Relaxed structures: ReTe2

Films of ReTe2 with (110) faces were cut to different thicknesses. Each has the bulk's composition, and bare surfaces. The in-plane lattice was held at the bulk's, and all atoms relaxed.

ReTe2 (Pa-3), relaxed in PBEsol (Quantum ESPRESSO):
{"group": "Pa-3", "cell": {"a": 6.497}, "sites": [["Re", "4a", 0, 0, 0], ["Te", "8c", 0.1343, 0.6343, 0.8657]]}

The (110) surface of ReTe2 (Pa-3), 4.6 Å film, relaxed in PBEsol (Quantum ESPRESSO):
12
Lattice="6.4967 0 0 0 9.1877 0 0 0 17.4485" pbc="T T F"
Te 4.468 3.078 6.701
Te 0.347 1.448 6.764
Te 2.268 5.115 7.498
Te 5.75 6.476 8.128
Re 0.055 3.768 8.352
Re 0.106 8.906 8.66
Re 3.354 7.172 8.788
Re 3.303 3.123 9.096
Te 2.501 0.415 9.32
Te 5.517 1.776 9.951
Te 1.22 3.813 10.748
Te 3.595 5.443 10.684

The (110) surface of ReTe2 (Pa-3), 6.9 Å film, relaxed in PBEsol (Quantum ESPRESSO):
18
Lattice="6.4967 0 0 0 9.1877 0 0 0 19.7598" pbc="T T F"
Te 0.391 2.13 6.571
Te 3.954 3.476 7.595
Re 6.461 4.491 7.595
Te 2.223 5.835 7.619
Re 0.148 9.114 7.836
Te 5.505 6.837 8.464
Te 2.473 0.012 8.834
Te 0.817 3.5 9.82
Te 5.68 1.094 9.939
Re 3.248 2.297 9.88
Re 3.248 6.891 9.88
Te 4.024 4.582 10.926
Te 0.991 6.944 11.296
Re 6.349 4.668 11.923
Te 4.274 7.947 12.141
Re 0.036 0.103 12.164
Te 2.543 1.117 12.165
Te 6.106 2.463 13.189

The (110) surface of ReTe2 (Pa-3), 9.2 Å film, relaxed in PBEsol (Quantum ESPRESSO):
24
Lattice="6.4967 0 0 0 9.1877 0 0 0 22.0712" pbc="T T F"
Te 0.368 2.62 6.788
Te 3.655 3.465 7.266
Te 1.897 5.747 7.717
Re 0.23 0.282 7.835
Te 5.547 7.19 8.137
Re 5.853 4.565 8.403
Te 2.628 0.02 8.652
Re 3.627 2.335 9.682
Re 3.446 6.798 9.654
Te 5.996 1.163 10.105
Te 1.181 3.535 10.197
Te 4.554 4.584 10.748
Te 1.306 6.901 11.323
Te 4.429 7.95 11.874
Te 2.748 1.134 11.966
Re 0.198 4.687 12.418
Re 0.379 9.15 12.389
Te 5.876 2.277 13.42
Re 2.605 6.919 13.668
Te 2.298 4.294 13.934
Re 3.478 2.015 14.236
Te 5.145 5.738 14.354
Te 0.406 8.02 14.805
Te 3.616 8.864 15.283
